Relaxed structures: CsAgBr2Cl

In CsAgBr2Cl, one Cl atom in 6 was replaced by O, Se or I. All runs used one cell of 30 atoms, in which the atoms and the lattice relaxed.

CsAgBr2Cl (I4/mmm), relaxed in r2SCAN (VASP):
{"group": "I4/mmm", "cell": {"a": 7.585, "c": 11.001}, "sites": [["Ag", "2a", 0, 0, 0], ["Ag", "2b", 0, 0, 0.5], ["Br", "8h", 0.2365, 0.2365, 0], ["Cl", "4e", 0, 0, 0.2788], ["Cs", "4d", 0, 0.5, 0.25]]}

CsAgBr2Cl (I4/mmm), relaxed in PBEsol (VASP):
{"group": "I4/mmm", "cell": {"a": 7.483, "c": 10.809}, "sites": [["Ag", "2a", 0, 0, 0], ["Ag", "2b", 0, 0, 0.5], ["Br", "8h", 0.2378, 0.2378, 0], ["Cl", "4e", 0, 0, 0.2776], ["Cs", "4d", 0, 0.5, 0.25]]}

Se substituting for Cl in CsAgBr2Cl (I4/mmm), 1 in 6, spin-polarized, relaxed in r2SCAN (VASP):
30
Lattice="-7.6441 0 0 0 -7.6441 0 3.8221 -3.8221 15.9417" pbc="T T T"
Ag 0 -7.644 0.017
Br -5.798 -5.798 0.042
Br -1.846 -5.798 0.042
Ag -3.822 -3.822 0.035
Br -5.798 -1.846 0.042
Br -1.846 -1.846 0.042
Cl -3.822 -3.822 2.461
Cs -3.822 -7.644 2.63
Cs 0 -3.822 2.63
Se 0 -7.644 2.836
Br -5.682 -5.682 5.221
Br -1.963 -5.682 5.221
Br -5.682 -1.963 5.221
Br -1.963 -1.963 5.221
Ag 0 -7.644 5.328
Ag -3.822 -3.822 5.326
Cl 0 -7.644 7.776
Cs -3.822 -7.644 7.938
Cs 0 -3.822 7.938
Cl -3.822 -3.822 8.165
Br -1.827 -9.471 10.646
Br 1.827 -9.471 10.646
Ag 0 -7.644 10.643
Br -1.827 -5.817 10.646
Br 1.827 -5.817 10.646
Ag -3.822 -3.822 10.639
Cl -3.822 -3.822 13.109
Cs -3.822 -7.644 13.318
Cs 0 -3.822 13.318
Cl 0 -7.644 13.558

Se substituting for Cl in CsAgBr2Cl (I4/mmm), 1 in 6, spin-polarized, relaxed in PBEsol (VASP):
30
Lattice="-7.5262 0 0 0 -7.5262 0 3.7631 -3.7631 15.5974" pbc="T T T"
Ag 0 -7.526 0.011
Br -5.691 -5.691 0.046
Br -1.835 -5.691 0.046
Ag -3.763 -3.763 0.028
Br -5.691 -1.835 0.046
Br -1.835 -1.835 0.046
Cl -3.763 -3.763 2.441
Cs -3.763 -7.526 2.575
Cs 0 -3.763 2.575
Se 0 -7.526 2.739
Br -5.603 -5.603 5.089
Br -1.923 -5.603 5.089
Br -5.603 -1.923 5.089
Br -1.923 -1.923 5.089
Ag 0 -7.526 5.228
Ag -3.763 -3.763 5.228
Cl 0 -7.526 7.661
Cs -3.763 -7.526 7.755
Cs 0 -3.763 7.755
Cl -3.763 -3.763 7.951
Br -1.821 -9.348 10.42
Br 1.821 -9.348 10.42
Ag 0 -7.526 10.423
Br -1.821 -5.705 10.42
Br 1.821 -5.705 10.42
Ag -3.763 -3.763 10.416
Cl -3.763 -3.763 12.879
Cs -3.763 -7.526 13.033
Cs 0 -3.763 13.033
Cl 0 -7.526 13.221

I substituting for Cl in CsAgBr2Cl (I4/mmm), 1 in 6, relaxed in r2SCAN (VASP):
30
Lattice="-7.6537 0 0 0 -7.6537 0 3.8268 -3.8268 16.2507" pbc="T T T"
Cl -3.827 -3.827 2.393
Cs -3.827 -7.654 2.65
Cs 0 -3.827 2.65
I 0 -7.654 2.875
Br -5.656 -5.656 5.435
Br -1.998 -5.656 5.435
Br -5.656 -1.998 5.435
Br -1.998 -1.998 5.435
Ag -3.827 -3.827 5.493
Ag 0 -7.654 5.583
Cl 0 -7.654 8.018
Cs -3.827 -7.654 8.163
Cs 0 -3.827 8.163
Cl -3.827 -3.827 8.419
Br -1.832 -9.486 10.872
Br 1.832 -9.486 10.872
Ag 0 -7.654 10.885
Br -1.832 -5.821 10.872
Br 1.832 -5.821 10.872
Ag -3.827 -3.827 10.855
Cl -3.827 -3.827 13.297
Cs -3.827 -7.654 13.534
Cs 0 -3.827 13.534
Cl 0 -7.654 13.775
Ag -3.827 -3.827 16.072
Br -1.976 -9.63 16.18
Br 1.976 -9.63 16.18
Ag 0 -7.654 16.206
Br -1.976 -5.678 16.18
Br 1.976 -5.678 16.18

I substituting for Cl in CsAgBr2Cl (I4/mmm), 1 in 6, relaxed in PBEsol (VASP):
30
Lattice="-7.5408 0 0 0 -7.5408 0 3.7704 -3.7704 15.8951" pbc="T T T"
Cl -3.77 -3.77 2.384
Cs -3.77 -7.541 2.594
Cs 0 -3.77 2.594
I 0 -7.541 2.775
Br -5.587 -5.587 5.292
Br -1.954 -5.587 5.292
Br -5.587 -1.954 5.292
Br -1.954 -1.954 5.292
Ag -3.77 -3.77 5.362
Ag 0 -7.541 5.465
Cl 0 -7.541 7.88
Cs -3.77 -7.541 7.976
Cs 0 -3.77 7.976
Cl -3.77 -3.77 8.197
Br -1.821 -9.362 10.636
Br 1.821 -9.362 10.636
Br -1.821 -5.719 10.636
Br 1.821 -5.719 10.636
Ag -3.77 -3.77 10.616
Ag 0 -7.541 10.659
Cl -3.77 -3.77 13.041
Cs -3.77 -7.541 13.245
Cs 0 -3.77 13.245
Cl 0 -7.541 13.442
Ag -3.77 -3.77 15.722
Br -1.933 -9.474 15.842
Br 1.933 -9.474 15.842
Br -1.933 -5.608 15.842
Br 1.933 -5.608 15.842
Ag 0 -7.541 15.859
